Relaxed structures: CaFe2Al3

One point defect at a time was put into CaFe2Al3: Al vacancy (8-fold site); Ca vacancy; N interstitial. The perfect cell has 24 atoms. Its lattice was held, and the atoms relaxed.

CaFe2Al3 (Cmcm), spin-polarized, relaxed in PBEsol:
{"group": "Cmcm", "cell": {"a": 9.719, "b": 8.065, "c": 5.075}, "sites": [["Al", "4c", 0, 0.4644, 0.75], ["Al", "8g", 0.2015, 0.2337, 0.75], ["Ca", "4c", 0, 0.1511, 0.25], ["Fe", "8e", 0.2131, 0.5, 0]]}

A neutral Al vacancy (8-fold site) in CaFe2Al3 (Cmcm), 24-atom cell, spin-polarized, relaxed in PBEsol:
{"group": "Imm2", "cell": {"a": 9.719, "b": 10.15, "c": 8.065}, "sites": [["Al", "2a", 0, 0, 0.5223], ["Al", "4c", 0.1918, 0, 0.7625], ["Al", "4c", 0.1951, 0.5, 0.7567], ["Al", "4d", 0, 0.2572, 0.4749], ["Al", "8e", 0.2032, 0.25, 0.2309], ["Ca", "2a", 0, 0, 0.1445], ["Ca", "2b", 0, 0.5, 0.2026], ["Ca", "4d", 0, 0.2573, 0.8641], ["Fe", "8e", 0.2144, 0.3756, 0.494], ["Fe", "8e", 0.2145, 0.1238, 0.4947]]}

A neutral Ca vacancy in CaFe2Al3 (Cmcm), 24-atom cell, spin-polarized, relaxed in PBEsol:
{"group": "Imm2", "cell": {"a": 9.719, "b": 10.15, "c": 8.065}, "sites": [["Al", "2a", 0, 0, 0.5389], ["Al", "2b", 0, 0.5, 0.4905], ["Al", "4c", 0.2049, 0.5, 0.7571], ["Al", "4c", 0.234, 0, 0.7533], ["Al", "4d", 0, 0.2486, 0.4816], ["Al", "8e", 0.2058, 0.2499, 0.2347], ["Ca", "2a", 0, 0, 0.1512], ["Ca", "4d", 0, 0.2735, 0.8852], ["Fe", "8e", 0.2111, 0.1246, 0.4953], ["Fe", "8e", 0.2151, 0.3736, 0.4984]]}

A neutral N interstitial in CaFe2Al3 (Cmcm), 24-atom cell, spin-polarized, relaxed in PBEsol:
25
Lattice="0 -8.0654 0 -4.8597 -4.0327 -5.075 4.8597 4.0327 -5.075" pbc="T T T"
Ca 0.054 -6.63 -8.884
Al 0.034 -3.701 -8.884
Fe -2.037 -4.075 -7.591
Fe 2.113 -4.056 -7.617
Ca -0.02 -1.143 -6.653
Al 1.981 -6.219 -6.385
Al 2.903 -2.136 -6.35
Al -2.878 -10.252 -6.307
Al -1.956 -6.169 -6.342
Al 0.052 -4.298 -6.348
Fe -2.746 -8.089 -5.075
Fe -2.005 -4.055 -5.059
Fe 2.205 -4.047 -5.078
Fe 2.823 -0.042 -5.101
Ca -0.028 -7.067 -3.809
Al -2.777 -5.958 -3.809
N 3.542 -4.41 -3.809
Al 0.102 -3.855 -3.809
Al -1.767 -1.881 -3.809
Al 1.784 -1.814 -3.809
Al 2.755 1.945 -3.809
Fe -2.005 -4.055 -2.559
Fe 2.205 -4.047 -2.539
Al 0.052 -4.298 -1.269
Ca -0.02 -1.143 -0.964
